Relaxed structures: KNaCd2Sb2

In KNaCd2Sb2, one K atom in 4 was replaced by Sr, Cs or Ba. All runs used one cell of 24 atoms, in which the atoms and the lattice relaxed.

KNaCd2Sb2 (P-3m1), relaxed in r2SCAN:
{"group": "P-3m1", "cell": {"a": 4.831, "c": 8.983}, "sites": [["Cd", "2d", "1/3", "2/3", 0.6717], ["K", "1a", 0, 0, 0], ["Na", "1b", 0, 0, 0.5], ["Sb", "2d", "1/3", "2/3", 0.2706]]}

KNaCd2Sb2 (P-3m1), relaxed in PBEsol:
{"group": "P-3m1", "cell": {"a": 4.814, "c": 8.696}, "sites": [["Cd", "2d", "1/3", "2/3", 0.6592], ["K", "1a", 0, 0, 0], ["Na", "1b", 0, 0, 0.5], ["Sb", "2d", "1/3", "2/3", 0.2704]]}

KNaCd2Sb2 (P-3m1), relaxed in B3LYP (doubtful: it relaxed to a cell whose proportions differ from the given one's by over 8%):
{"group": "P-3m1", "cell": {"a": 4.866, "c": 9.84}, "sites": [["Cd", "2d", "1/3", "2/3", 0.7004], ["K", "1a", 0, 0, 0], ["Na", "1b", 0, 0, 0.5], ["Sb", "2d", "1/3", "2/3", 0.2646]]}

Sr substituting for K in KNaCd2Sb2 (P-3m1), 1 in 4, relaxed in r2SCAN:
{"group": "P-3m1", "cell": {"a": 9.841, "c": 8.353}, "sites": [["Cd", "2d", "1/3", "2/3", 0.6679], ["Cd", "6i", 0.1655, 0.331, 0.3377], ["K", "3e", 0, 0.5, 0], ["Na", "1b", 0, 0, 0.5], ["Na", "3f", 0, 0.5, 0.5], ["Sb", "2d", "1/3", "2/3", 0.2878], ["Sb", "6i", 0.164, 0.328, 0.7385], ["Sr", "1a", 0, 0, 0]]}

Sr substituting for K in KNaCd2Sb2 (P-3m1), 1 in 4, relaxed in PBEsol:
{"group": "P-3m1", "cell": {"a": 9.762, "c": 8.184}, "sites": [["Cd", "2d", "1/3", "2/3", 0.6668], ["Cd", "6i", 0.1655, 0.3309, 0.3399], ["K", "3e", 0, 0.5, 0], ["Na", "1b", 0, 0, 0.5], ["Na", "3f", 0, 0.5, 0.5], ["Sb", "2d", "1/3", "2/3", 0.2839], ["Sb", "6i", 0.1642, 0.3283, 0.7409], ["Sr", "1a", 0, 0, 0]]}

Sr substituting for K in KNaCd2Sb2 (P-3m1), 1 in 4, relaxed in HSE06:
{"group": "P-3m1", "cell": {"a": 9.857, "c": 8.416}, "sites": [["Cd", "2d", "1/3", "2/3", 0.6681], ["Cd", "6i", 0.1654, 0.3307, 0.3377], ["K", "3e", 0, 0.5, 0], ["Na", "1b", 0, 0, 0.5], ["Na", "3f", 0, 0.5, 0.5], ["Sb", "2d", "1/3", "2/3", 0.2911], ["Sb", "6i", 0.1639, 0.3278, 0.7377], ["Sr", "1a", 0, 0, 0]]}

Cs substituting for K in KNaCd2Sb2 (P-3m1), 1 in 4, relaxed in r2SCAN:
{"group": "P3m1", "cell": {"a": 9.727, "c": 9.058}, "sites": [["Cd", "1a", 0, 0, 0.3017], ["Cd", "1c", "2/3", "1/3", 0.7028], ["Cd", "3d", 0.1609, 0.3218, 0.6569], ["Cd", "3d", 0.5058, 0.0115, 0.3462], ["Cs", "1b", "1/3", "2/3", 0.0016], ["K", "3d", 0.3331, 0.1666, 0.0017], ["Na", "1b", "1/3", "2/3", 0.5015], ["Na", "3d", 0.3336, 0.1668, 0.5017], ["Sb", "1a", 0, 0, 0.7552], ["Sb", "1c", "2/3", "1/3", 0.2477], ["Sb", "3d", 0.1665, 0.333, 0.2938], ["Sb", "3d", 0.5002, 0.0003, 0.7095]]}

Cs substituting for K in KNaCd2Sb2 (P-3m1), 1 in 4, relaxed in B3LYP (doubtful: it relaxed to a cell whose proportions differ from the given one's by over 8%):
{"group": "P3m1", "cell": {"a": 9.751, "c": 10.018}, "sites": [["Cd", "1a", 0, 0, 0.304], ["Cd", "1c", "2/3", "1/3", 0.6936], ["Cd", "3d", 0.1654, 0.3308, 0.6912], ["Cd", "3d", 0.5014, 0.0028, 0.3053], ["Cs", "1b", "1/3", "2/3", 0.9982], ["K", "3d", 0.3333, 0.1666, 0.9984], ["Na", "1b", "1/3", "2/3", 0.4979], ["Na", "3d", 0.3338, 0.1669, 0.4984], ["Sb", "1a", 0, 0, 0.7425], ["Sb", "1c", "2/3", "1/3", 0.2539], ["Sb", "3d", 0.1658, 0.3317, 0.2743], ["Sb", "3d", 0.5008, 0.0016, 0.7223]]}

Ba substituting for K in KNaCd2Sb2 (P-3m1), 1 in 4, relaxed in r2SCAN:
{"group": "P-3m1", "cell": {"a": 9.861, "c": 8.462}, "sites": [["Ba", "1a", 0, 0, 0], ["Cd", "2d", "1/3", "2/3", 0.3393], ["Cd", "6i", 0.1662, 0.3325, 0.6597], ["K", "3e", 0, 0.5, 0], ["Na", "1b", 0, 0, 0.5], ["Na", "3f", 0, 0.5, 0.5], ["Sb", "2d", "1/3", "2/3", 0.7172], ["Sb", "6i", 0.1656, 0.3312, 0.2686]]}

Ba substituting for K in KNaCd2Sb2 (P-3m1), 1 in 4, relaxed in PBEsol:
{"group": "P-3m1", "cell": {"a": 9.777, "c": 8.289}, "sites": [["Ba", "1a", 0, 0, 0], ["Cd", "2d", "1/3", "2/3", 0.659], ["Cd", "6i", 0.1661, 0.3322, 0.3414], ["K", "3e", 0, 0.5, 0], ["Na", "1b", 0, 0, 0.5], ["Na", "3f", 0, 0.5, 0.5], ["Sb", "2d", "1/3", "2/3", 0.2794], ["Sb", "6i", 0.1657, 0.3314, 0.7343]]}

Ba substituting for K in KNaCd2Sb2 (P-3m1), 1 in 4, relaxed in HSE06:
{"group": "P-3m1", "cell": {"a": 9.876, "c": 8.528}, "sites": [["Ba", "1a", 0, 0, 0], ["Cd", "2d", "1/3", "2/3", 0.3379], ["Cd", "6i", 0.166, 0.332, 0.6596], ["K", "3e", 0, 0.5, 0], ["Na", "1b", 0, 0, 0.5], ["Na", "3f", 0, 0.5, 0.5], ["Sb", "2d", "1/3", "2/3", 0.7135], ["Sb", "6i", 0.1653, 0.3305, 0.2689]]}
